Relaxed structures: Ti2PtNiSi4

Biaxial strain was applied to Ti2PtNiSi4 in the (001) plane. Positive strain is tensile. Indices refer to the conventional cell of the ordered crystal (Pm). The atoms and the rest of the lattice relaxed, so that the only stress is the imposed one.

Ti2PtNiSi4 (Pm), relaxed in LDA (VASP):
{"group": "Pm", "cell": {"a": 5.302, "b": 3.62, "c": 5.903, "beta": 90.64}, "sites": [["Ni", "1b", 0.1887, 0.5, 0.9999], ["Pt", "1a", 0.8117, 0, 0.9971], ["Si", "1a", 0.1676, 0, 0.7414], ["Si", "1a", 0.3955, 0, 0.1666], ["Si", "1b", 0.5666, 0.5, 0.8274], ["Si", "1b", 0.8627, 0.5, 0.2693], ["Ti", "1a", 0.7141, 0, 0.526], ["Ti", "1b", 0.2932, 0.5, 0.4723]]}

Ti2PtNiSi4 (Pm), -1% biaxial strain in the (001) plane, relaxed in LDA (VASP):
{"group": "Pm", "cell": {"a": 5.25, "b": 3.583, "c": 5.967, "beta": 90.68}, "sites": [["Ni", "1b", 0.1886, 0.5, 0.0015], ["Pt", "1a", 0.8121, 0, 0.9957], ["Si", "1a", 0.1705, 0, 0.7425], ["Si", "1a", 0.3962, 0, 0.169], ["Si", "1b", 0.5651, 0.5, 0.8244], ["Si", "1b", 0.8592, 0.5, 0.2679], ["Ti", "1a", 0.7175, 0, 0.5272], ["Ti", "1b", 0.2907, 0.5, 0.4718]]}

Ti2PtNiSi4 (Pm), -0.5% biaxial strain in the (001) plane, relaxed in LDA (VASP):
{"group": "Pm", "cell": {"a": 5.277, "b": 3.601, "c": 5.934, "beta": 90.67}, "sites": [["Ni", "1b", 0.1886, 0.5, 0.0006], ["Pt", "1a", 0.812, 0, 0.9965], ["Si", "1a", 0.1691, 0, 0.7419], ["Si", "1a", 0.3958, 0, 0.1678], ["Si", "1b", 0.5658, 0.5, 0.826], ["Si", "1b", 0.8609, 0.5, 0.2686], ["Ti", "1a", 0.7158, 0, 0.5266], ["Ti", "1b", 0.2919, 0.5, 0.472]]}

Ti2PtNiSi4 (Pm), +0.5% biaxial strain in the (001) plane, relaxed in LDA (VASP):
{"group": "Pm", "cell": {"a": 5.33, "b": 3.637, "c": 5.874, "beta": 90.59}, "sites": [["Ni", "1b", 0.1888, 0.5, 0.999], ["Pt", "1a", 0.8113, 0, 0.9978], ["Si", "1a", 0.1664, 0, 0.741], ["Si", "1a", 0.395, 0, 0.1656], ["Si", "1b", 0.5674, 0.5, 0.8287], ["Si", "1b", 0.8644, 0.5, 0.2699], ["Ti", "1a", 0.7125, 0, 0.5255], ["Ti", "1b", 0.2941, 0.5, 0.4726]]}

Ti2PtNiSi4 (Pm), +1% biaxial strain in the (001) plane, relaxed in LDA (VASP):
{"group": "Pm", "cell": {"a": 5.356, "b": 3.655, "c": 5.845, "beta": 90.55}, "sites": [["Ni", "1b", 0.1891, 0.5, 0.9982], ["Pt", "1a", 0.8109, 0, 0.9984], ["Si", "1a", 0.165, 0, 0.7406], ["Si", "1a", 0.3946, 0, 0.1646], ["Si", "1b", 0.5682, 0.5, 0.8299], ["Si", "1b", 0.8661, 0.5, 0.2705], ["Ti", "1a", 0.711, 0, 0.5249], ["Ti", "1b", 0.2951, 0.5, 0.4728]]}

Ti2PtNiSi4 (Pm), +1% biaxial strain in the (001) plane, other dimensions held, relaxed in LDA (VASP):
{"group": "Pm", "cell": {"a": 5.356, "b": 3.655, "c": 5.904, "beta": 90.64}, "sites": [["Ni", "1b", 0.1894, 0.5, 0.9992], ["Pt", "1a", 0.8105, 0, 0.9974], ["Si", "1a", 0.1652, 0, 0.742], ["Si", "1a", 0.3954, 0, 0.1656], ["Si", "1b", 0.5674, 0.5, 0.8288], ["Si", "1b", 0.8655, 0.5, 0.2688], ["Ti", "1a", 0.7127, 0, 0.5249], ["Ti", "1b", 0.2939, 0.5, 0.4733]]}
